Relaxed structures: Mn3Sn

In Mn3Sn, one Sn atom in 6 was replaced by Ga, Sb or Pb. All runs used one cell of 24 atoms, in which the atoms and the lattice relaxed.

Ga substituting for Sn in Mn3Sn (P63/mmc), 1 in 6, spin-polarized, relaxed in PBEsol:
{"group": "R32", "cell": {"a": 9.225, "c": 12.686}, "sites": [["Ga", "3a", 0, 0, 0], ["Mn", "9d", 0, 0.5187, 0], ["Mn", "9e", 0, 0.8137, 0.5], ["Mn", "18f", 0.0011, 0.8244, 0.8364], ["Mn", "18f", 0.0062, 0.518, 0.6659], ["Sn", "6c", 0, 0, 0.3342], ["Sn", "9e", 0, 0.3326, 0.5]]}

Sb substituting for Sn in Mn3Sn (P63/mmc), 1 in 6, spin-polarized, relaxed in PBEsol:
{"group": "R32", "cell": {"a": 9.288, "c": 12.738}, "sites": [["Mn", "9d", 0, 0.5158, 0], ["Mn", "9e", 0, 0.8159, 0.5], ["Mn", "18f", 0.0005, 0.819, 0.8334], ["Mn", "18f", 0.0008, 0.5158, 0.6664], ["Sb", "3a", 0, 0, 0], ["Sn", "6c", 0, 0, 0.3342], ["Sn", "9e", 0, 0.3327, 0.5]]}

Pb substituting for Sn in Mn3Sn (P63/mmc), 1 in 6, spin-polarized, relaxed in PBEsol:
{"group": "R32", "cell": {"a": 9.33, "c": 12.759}, "sites": [["Mn", "9d", 0, 0.8194, 0], ["Mn", "9e", 0, 0.515, 0.5], ["Mn", "18f", 0.0007, 0.8147, 0.6677], ["Mn", "18f", 0.0026, 0.518, 0.8329], ["Pb", "3b", 0, 0, 0.5], ["Sn", "6c", 0, 0, 0.1675], ["Sn", "9d", 0, 0.3338, 0]]}
